Computed properties of LaRu2FeO6 (R3)

LaRu2FeO6 was derived from LaBi2FeO6 (R3; itself made from BiFeO3 by substitution) by replacing Bi by Ru.

Structure relaxed by PBEsol in the program VASP. Also run on that structure: r2SCAN (VASP). Relaxed separately: the machine-learned potential PET-OMat-S.

Computing times, on virtual CPUs of a shared server
Method | k-points | One run
PBEsol (VASP) | 7×7×7 | 2.7 min on 12 CPUs
r2SCAN (VASP) | 7×7×7 | 10 min on 8 CPUs
PET-OMat-S | n/a | under 1 s on 1 CPU
One run is the wall time to compute the 10-atom cell from scratch, at fixed geometry with those k-points, plus any analysis of its bands, orbitals and charges, which differs between methods.

The density of states is a broadened average over interpolated bands, and can be 20% or more from the value at the Fermi level itself. PBEsol often misses the gap of magnetic compounds like this one. The spins were started parallel, and another order may lie lower.

Property | Method and value
Formation energy (eV/atom) | PBEsol gives −1.604
Spin moment per atom (μB) | PBEsol gives 0.30, r2SCAN gives 0.49
Volume per atom (Å³) | PBEsol gives 11.30, PET-OMat-S gives 11.87
Bulk modulus (GPa) | PET-OMat-S gives 169
Density of states at E_F (states/eV per atom) | PBEsol gives 0.53, r2SCAN gives 0.98

It has no band gap in PBEsol, and the states at the Fermi level are mainly Ru d and O p.

At 0 K, PET-OMat-S finds no imaginary vibration in a supercell of 80 atoms.

The crystal is trigonal (R3). Its primitive cell in extended XYZ format, in Å:
10
Lattice="2.6817 1.5483 4.535 -2.6817 1.5483 4.535 0 -3.0965 4.535" pbc="T T T"
O -1.658 0.454 6.077
O 1.222 1.209 6.077
O 0.436 -1.663 6.077
O -0.739 1.557 8.187
O 1.718 -0.139 8.187
O -0.979 -1.419 8.187
Fe 0 0 3.047
La 0 0 10.209
Ru 0 0 7.089
Ru 0 0 0.176